Relaxed structures from a DFT study of Sb on In's site in InAs (F-43m)

They can include metastable forms and reference structures, such as a clean host or a free molecule. Learned potentials proposed many of the starting structures, and made any amorphous part.

A periodic cell (As27In26Sb), relaxed in DD-RSH-CAM:
54
Lattice="9.1235 0 -9.1235 0 9.1235 -9.1235 9.1235 9.1235 0" pbc="T T T"
In 15.184 15.226 -18.139
As 10.516 10.514 -16.854
As 13.629 13.61 -16.739
As 16.561 16.741 -16.481
In 15.187 12.149 -15.196
In 12.157 15.171 -15.21
In 9.077 6.085 -15.143
As 10.632 7.606 -13.661
As 13.656 10.591 -13.713
As 10.629 13.613 -13.736
As 16.719 13.632 -13.654
As 13.694 16.658 -13.679
As 7.59 10.689 -13.623
In 12.174 12.149 -12.182
In 9.234 15.23 -12.175
In 6.11 6.066 -12.14
In 12.195 6.131 -12.136
In 9.129 9.149 -12.142
In 15.226 9.14 -12.143
As 10.901 16.738 -10.8
As 4.626 10.69 -10.654
As 13.722 13.631 -10.653
As 10.657 4.594 -10.636
As 7.611 7.611 -10.635
As 13.713 7.629 -10.594
As 10.648 10.67 -10.623
As 16.746 10.703 -10.619
As 7.658 13.808 -10.586
In 3.112 6.079 -9.166
Sb 9.004 17.985 -9.243
In 6.088 3.056 -9.068
In 9.137 6.107 -9.108
In 6.106 9.149 -9.115
In 12.171 9.154 -9.099
In 9.139 12.21 -9.106
As 7.612 4.594 -7.586
As 4.59 7.605 -7.612
As 10.661 7.614 -7.584
As 7.625 10.67 -7.595
As 13.663 10.686 -7.562
As 10.635 13.782 -7.612
In 9.083 2.98 -6.129
In 3.03 3.142 -6.09
In 2.992 9.084 -6.132
In 9.149 9.155 -6.071
In 6.115 6.131 -6.047
In 5.986 0.076 -5.946
As 10.687 10.684 -4.578
As 4.581 4.612 -4.541
As 7.656 7.629 -4.527
In 3.183 0.073 -3.135
In 0.051 3.054 -3.035
In 6.141 3.165 -2.982
In 2.991 2.979 -0.043

A periodic cell (As27In26Sb, charge -2), relaxed in DD-RSH-CAM:
54
Lattice="9.1235 0 -9.1235 0 9.1235 -9.1235 9.1235 9.1235 0" pbc="T T T"
In 15.386 15.397 -18.099
As 17.107 17.156 -17.118
As 13.745 13.761 -16.778
As 10.665 10.77 -16.68
In 18.082 15.395 -15.402
In 15.339 17.964 -15.355
In 12.12 9.118 -15.229
In 15.198 12.207 -15.211
In 12.187 15.181 -15.192
As 16.75 13.773 -13.764
As 10.599 7.584 -13.729
As 7.484 10.567 -13.706
As 13.695 10.619 -13.724
As 10.624 13.61 -13.746
As 13.698 16.729 -13.704
In 9.066 3.126 -12.178
In 9.102 9.133 -12.2
In 12.164 12.137 -12.183
In 9.146 15.092 -12.16
In 15.178 15.183 -12.189
In 12.154 6.148 -12.147
In 15.222 9.177 -12.106
In 6.06 12.132 -12.131
In 12.152 18.155 -12.13
As 7.58 7.594 -10.657
As 10.83 16.433 -10.717
As 10.633 4.609 -10.645
As 13.723 7.609 -10.605
As 4.518 10.62 -10.626
As 10.633 10.62 -10.643
As 16.6 10.868 -10.637
As 13.719 13.609 -10.645
As 7.556 13.681 -10.602
In 12.178 3.102 -9.12
In 9.099 6.096 -9.106
In 6.061 9.11 -9.118
In 12.184 9.138 -9.097
In 9.121 12.163 -9.118
In 12.204 15.027 -9.068
In 5.963 3.032 -8.981
As 7.559 4.589 -7.562
As 4.535 7.564 -7.601
As 10.641 7.595 -7.58
As 7.589 10.628 -7.587
As 13.673 10.569 -7.463
As 10.593 13.655 -7.516
In 9.008 2.991 -6.04
In 6.064 6.114 -6.011
In 9.122 9.121 -6.046
In 12.114 12.115 -6.002
As 4.532 4.558 -4.519
As 7.623 7.595 -4.483
As 10.603 10.613 -4.461
Sb 0.583 0.504 -0.666

A periodic cell (As27In26Sb, charge -1, net moment 1 μB), relaxed in DD-RSH-CAM:
54
Lattice="9.1235 0 -9.1235 0 9.1235 -9.1235 9.1235 9.1235 0" pbc="T T T"
In 12.033 12.016 -18.17
In 15.172 15.211 -18.143
As 10.32 10.337 -17.051
As 13.61 13.6 -16.753
As 16.55 16.701 -16.479
In 12.018 9.182 -15.355
In 9.203 12.02 -15.337
In 15.171 12.164 -15.193
In 12.181 15.163 -15.189
In 9.102 6.1 -15.126
In 6.037 9.218 -15.05
As 13.617 10.588 -13.753
As 10.617 13.605 -13.755
As 10.665 7.635 -13.667
As 16.732 13.633 -13.652
As 13.713 16.683 -13.662
As 7.642 10.726 -13.628
In 3.202 9.21 -12.204
In 15.198 9.179 -12.17
In 12.179 12.165 -12.199
In 9.232 15.22 -12.19
In 9.192 3.075 -12.124
In 6.121 6.065 -12.132
In 12.2 6.146 -12.117
In 9.14 9.149 -12.141
In 6.161 12.279 -12.087
As 10.893 16.708 -10.804
As 16.707 10.725 -10.652
As 10.702 4.583 -10.6
As 7.629 7.609 -10.62
As 13.723 7.649 -10.591
As 4.622 10.725 -10.605
As 10.666 10.676 -10.619
As 13.721 13.637 -10.642
As 7.673 13.805 -10.575
In 3.127 6.101 -9.144
In 9.155 6.091 -9.092
In 6.11 9.15 -9.107
In 12.186 9.163 -9.083
In 9.154 12.21 -9.093
In 6.116 3.084 -9.05
As 4.585 7.636 -7.579
As 10.679 7.616 -7.568
As 7.632 10.676 -7.579
As 10.659 13.778 -7.591
As 7.647 4.586 -7.542
As 13.691 10.695 -7.546
In 3.057 3.143 -6.061
In 9.167 9.164 -6.058
In 6.132 6.148 -6.041
As 4.605 4.626 -4.518
As 7.658 7.652 -4.519
As 10.703 10.69 -4.548
Sb 8.631 8.49 -0.48
